Relaxed structures: SiO2

One point defect at a time was put into SiO2: O vacancy; H interstitial. The perfect cell has 24 atoms. Its lattice was held, and the atoms relaxed.

A neutral O vacancy in SiO2 (P43212), 24-atom cell, relaxed in PBEsol (VASP):
23
Lattice="-5.0469 5.0469 0 -5.0469 -5.0469 0 5.0469 0 7.0371" pbc="T T T"
Si -8.939 0.963 0.003
O -5.395 1.467 0.433
O -5.398 -4.146 0.627
O -2.892 -3.769 1.228
O -2.901 1.433 1.178
Si -6.418 1.53 1.704
Si -1.402 1.397 1.775
O -6.078 -2.139 2.228
O -1.358 -2.053 2.392
O -6.056 0.424 2.827
O -1.444 0.451 3.096
Si -6.17 -1.067 3.442
Si -1.489 -1.072 3.689
O -2.503 3.796 4.285
O -4.865 -1.252 4.367
O -0.138 -1.252 4.566
Si -3.432 -1.451 5.098
Si 1.286 -1.454 5.297
O 1.615 2.066 5.684
O -3.741 2.088 5.887
O -3.439 -0.453 6.393
O 1.355 -0.399 6.527
Si 1.173 1.154 6.96

A neutral H interstitial in SiO2 (P43212), 24-atom cell, spin-polarized, relaxed in PBEsol (VASP):
25
Lattice="-5.0469 5.0469 0 -5.0469 -5.0469 0 5.0469 0 7.0371" pbc="T T T"
Si -9.061 1.024 0.007
O -5.539 -3.837 0.519
O -5.543 1.204 0.512
O -3.016 1.315 1.236
O -3.015 -3.748 1.252
H -3.82 -1.227 1.759
Si -6.536 1.489 1.759
Si -1.494 1.494 1.759
O -6.361 -2.03 2.283
O -1.299 -2.031 2.266
O -6.251 0.496 3.006
O -1.21 0.492 3
Si -6.07 -1.028 3.522
Si -1.024 -1.033 3.512
O 0.501 -1.231 4.021
O -4.557 -1.208 4.065
O -2.022 -1.316 4.755
O -2.025 3.728 4.759
Si -3.54 -1.498 5.289
Si 1.498 -1.507 5.266
O -3.731 2.022 5.8
O 1.319 2.025 5.797
O -3.816 -0.501 6.535
O 1.208 -0.49 6.491
Si 1.028 1.023 7.034
